Tetragonal Pb2Zr2O3Se3 from first principles

Pb2Zr2O3Se3 was derived from Pb2Zr2O3S3 (P-4m2; itself made from PbTiO3 by substitution) by replacing S by Se.

Structure relaxed by rev-vdW-DF2 in the program VASP.

Computing times, on virtual CPUs of a shared server
Method | k-points | One run
rev-vdW-DF2 (VASP) | 7×7×2 | 3.8 min on 2 CPUs
One run is the wall time to compute the 10-atom cell from scratch, at fixed geometry with those k-points, plus any analysis of its bands, orbitals and charges, which differs between methods.

A machine-learned potential finds that this structure, once disturbed, distorts and gains at least 21 meV per atom.

Formation energy (eV/atom): rev-vdW-DF2 gives −1.607
Volume per atom (Å³): rev-vdW-DF2 gives 22.72

It has no band gap in rev-vdW-DF2.

The crystal is tetragonal (P-4m2). Its primitive cell in extended XYZ format, in Å:
10
Lattice="4.154 0 0 0 4.154 0 0 0 13.1695" pbc="T T T"
O 0 2.077 4.852
O 2.077 0 8.318
O 2.077 2.077 6.585
Se 2.077 0 2.997
Se 2.077 2.077 0
Se 0 2.077 10.172
Zr 2.077 2.077 4.526
Zr 2.077 2.077 8.643
Pb 0 0 0
Pb 0 0 6.585

Zr has 3 O at 2.06 to 2.10 and 2 Se at 2.58 Å.